Relaxed structures: NbS2

In NbS2, one Nb atom in 8 was replaced by Li, Ca or Ru. All runs used one cell of 24 atoms, in which the atoms and the lattice relaxed.

Li substituting for Nb in NbS2 (P63/mmc), 1 in 8, relaxed in r2SCAN+D3(BJ) (VASP):
{"group": "P-6m2", "cell": {"a": 6.687, "c": 11.801}, "sites": [["Li", "1a", 0, 0, 0], ["Nb", "1b", 0, 0, 0.5], ["Nb", "3j", 0.0137, 0.5068, 0], ["Nb", "3k", 0.0104, 0.5052, 0.5], ["S", "2h", "1/3", "2/3", 0.3655], ["S", "2i", "2/3", "1/3", 0.1281], ["S", "6n", 0.1722, 0.3444, 0.1324], ["S", "6n", 0.3352, 0.1676, 0.3702]]}

Li substituting for Nb in NbS2 (P63/mmc), 1 in 8, relaxed in rev-vdW-DF2 (VASP):
{"group": "P-6m2", "cell": {"a": 6.675, "c": 11.657}, "sites": [["Li", "1a", 0, 0, 0], ["Nb", "1b", 0, 0, 0.5], ["Nb", "3j", 0.0133, 0.5067, 0], ["Nb", "3k", 0.0031, 0.5015, 0.5], ["S", "2h", "1/3", "2/3", 0.365], ["S", "2i", "2/3", "1/3", 0.1307], ["S", "6n", 0.1716, 0.3433, 0.1352], ["S", "6n", 0.334, 0.167, 0.3667]]}

Ca substituting for Nb in NbS2 (P63/mmc), 1 in 8, relaxed in r2SCAN+D3(BJ) (VASP):
{"group": "P-6m2", "cell": {"a": 6.798, "c": 11.8}, "sites": [["Ca", "1a", 0, 0, 0], ["Nb", "1b", 0, 0, 0.5], ["Nb", "3j", 0.0184, 0.5092, 0], ["Nb", "3k", 0.5059, 0.0118, 0.5], ["S", "2h", "1/3", "2/3", 0.3747], ["S", "2i", "2/3", "1/3", 0.1257], ["S", "6n", 0.1794, 0.3588, 0.1358], ["S", "6n", 0.3306, 0.1653, 0.3692]]}

Ca substituting for Nb in NbS2 (P63/mmc), 1 in 8, relaxed in rev-vdW-DF2 (VASP):
{"group": "P-6m2", "cell": {"a": 6.783, "c": 11.673}, "sites": [["Ca", "1a", 0, 0, 0], ["Nb", "1b", 0, 0, 0.5], ["Nb", "3j", 0.0181, 0.5091, 0], ["Nb", "3k", 0.5043, 0.0086, 0.5], ["S", "2h", "1/3", "2/3", 0.3715], ["S", "2i", "2/3", "1/3", 0.1278], ["S", "6n", 0.1789, 0.3579, 0.1385], ["S", "6n", 0.3318, 0.1659, 0.3668]]}

Ru substituting for Nb in NbS2 (P63/mmc), 1 in 8, relaxed in r2SCAN+D3(BJ) (VASP):
{"group": "P-6m2", "cell": {"a": 6.611, "c": 11.97}, "sites": [["Nb", "1b", 0, 0, 0.5], ["Nb", "3j", 0.5008, 0.0016, 0], ["Nb", "3k", 0.5053, 0.0106, 0.5], ["Ru", "1a", 0, 0, 0], ["S", "2h", "1/3", "2/3", 0.3728], ["S", "2i", "2/3", "1/3", 0.1303], ["S", "6n", 0.1635, 0.327, 0.1269], ["S", "6n", 0.3309, 0.1655, 0.369]]}

Ru substituting for Nb in NbS2 (P63/mmc), 1 in 8, relaxed in rev-vdW-DF2 (VASP):
{"group": "P-6m2", "cell": {"a": 6.595, "c": 11.901}, "sites": [["Nb", "1b", 0, 0, 0.5], ["Nb", "3j", 0.5011, 0.0022, 0], ["Nb", "3k", 0.5011, 0.0022, 0.5], ["Ru", "1a", 0, 0, 0], ["S", "2h", "1/3", "2/3", 0.3679], ["S", "2i", "2/3", "1/3", 0.1327], ["S", "6n", 0.1635, 0.327, 0.129], ["S", "6n", 0.333, 0.1665, 0.3676]]}
